Relaxed structures: WMo3Se8

In WMo3Se8, one Mo atom in 9 (site 1 of 2) was replaced by Nb, In or Sn. All runs used one cell of 36 atoms, in which the atoms and the lattice relaxed.

Nb substituting for Mo (site 1 of 2) in WMo3Se8 (P-6m2), 1 in 9, spin-polarized, relaxed in r2SCAN+D3(BJ) (VASP):
{"group": "P-62m", "cell": {"a": 5.745, "c": 25.888}, "sites": [["Mo", "2c", "1/3", "2/3", 0], ["Mo", "6i", 0, 0.3333, 0.2495], ["Nb", "1a", 0, 0, 0], ["Se", "2e", 0, 0, 0.1856], ["Se", "2e", 0, 0, 0.3133], ["Se", "4h", "1/3", "2/3", 0.1857], ["Se", "4h", "1/3", "2/3", 0.3133], ["Se", "6i", 0, 0.3333, 0.4359], ["Se", "6i", 0, 0.3392, 0.0644], ["W", "1b", 0, 0, 0.5], ["W", "2d", "1/3", "2/3", 0.5]]}

Nb substituting for Mo (site 1 of 2) in WMo3Se8 (P-6m2), 1 in 9, spin-polarized, relaxed in rev-vdW-DF2 (VASP):
{"group": "P-62m", "cell": {"a": 5.746, "c": 25.914}, "sites": [["Mo", "2c", "1/3", "2/3", 0], ["Mo", "6i", 0, 0.6668, 0.2495], ["Nb", "1a", 0, 0, 0], ["Se", "2e", 0, 0, 0.1849], ["Se", "2e", 0, 0, 0.3139], ["Se", "4h", "1/3", "2/3", 0.1849], ["Se", "4h", "1/3", "2/3", 0.3139], ["Se", "6i", 0, 0.6606, 0.0651], ["Se", "6i", 0, 0.6667, 0.4351], ["W", "1b", 0, 0, 0.5], ["W", "2d", "1/3", "2/3", 0.5]]}

In substituting for Mo (site 1 of 2) in WMo3Se8 (P-6m2), 1 in 9, spin-polarized, relaxed in r2SCAN+D3(BJ) (VASP):
{"group": "P-62m", "cell": {"a": 5.783, "c": 26.006}, "sites": [["In", "1a", 0, 0, 0], ["Mo", "2c", "1/3", "2/3", 0], ["Mo", "6i", 0, 0.3332, 0.2511], ["Se", "2e", 0, 0, 0.1876], ["Se", "2e", 0, 0, 0.3143], ["Se", "4h", "1/3", "2/3", 0.188], ["Se", "4h", "1/3", "2/3", 0.3143], ["Se", "6i", 0, 0.3333, 0.4365], ["Se", "6i", 0, 0.3648, 0.0665], ["W", "1b", 0, 0, 0.5], ["W", "2d", "1/3", "2/3", 0.5]]}

In substituting for Mo (site 1 of 2) in WMo3Se8 (P-6m2), 1 in 9, spin-polarized, relaxed in rev-vdW-DF2 (VASP):
{"group": "P-62m", "cell": {"a": 5.784, "c": 26.023}, "sites": [["In", "1a", 0, 0, 0], ["Mo", "2c", "1/3", "2/3", 0], ["Mo", "6i", 0, 0.3331, 0.251], ["Se", "2e", 0, 0, 0.1867], ["Se", "2e", 0, 0, 0.3149], ["Se", "4h", "1/3", "2/3", 0.1871], ["Se", "4h", "1/3", "2/3", 0.3149], ["Se", "6i", 0, 0.3333, 0.4357], ["Se", "6i", 0, 0.3664, 0.0675], ["W", "1b", 0, 0, 0.5], ["W", "2d", "1/3", "2/3", 0.5]]}

Sn substituting for Mo (site 1 of 2) in WMo3Se8 (P-6m2), 1 in 9, spin-polarized, relaxed in r2SCAN+D3(BJ) (VASP):
{"group": "P-62m", "cell": {"a": 5.79, "c": 25.967}, "sites": [["Mo", "2c", "1/3", "2/3", 0], ["Mo", "6i", 0, 0.6668, 0.2507], ["Se", "2e", 0, 0, 0.1872], ["Se", "2e", 0, 0, 0.314], ["Se", "4h", "1/3", "2/3", 0.1875], ["Se", "4h", "1/3", "2/3", 0.314], ["Se", "6i", 0, 0.6397, 0.066], ["Se", "6i", 0, 0.6667, 0.4365], ["Sn", "1a", 0, 0, 0], ["W", "1b", 0, 0, 0.5], ["W", "2d", "1/3", "2/3", 0.5]]}

Sn substituting for Mo (site 1 of 2) in WMo3Se8 (P-6m2), 1 in 9, spin-polarized, relaxed in rev-vdW-DF2 (VASP) (doubtful):
{"group": "P-62m", "cell": {"a": 5.79, "c": 26.004}, "sites": [["Mo", "2c", "1/3", "2/3", 0], ["Mo", "6i", 0, 0.3331, 0.2506], ["Se", "2e", 0, 0, 0.1864], ["Se", "2e", 0, 0, 0.3146], ["Se", "4h", "1/3", "2/3", 0.1867], ["Se", "4h", "1/3", "2/3", 0.3145], ["Se", "6i", 0, 0.3333, 0.4357], ["Se", "6i", 0, 0.364, 0.0672], ["Sn", "1a", 0, 0, 0], ["W", "1b", 0, 0, 0.5], ["W", "2d", "1/3", "2/3", 0.5]]}
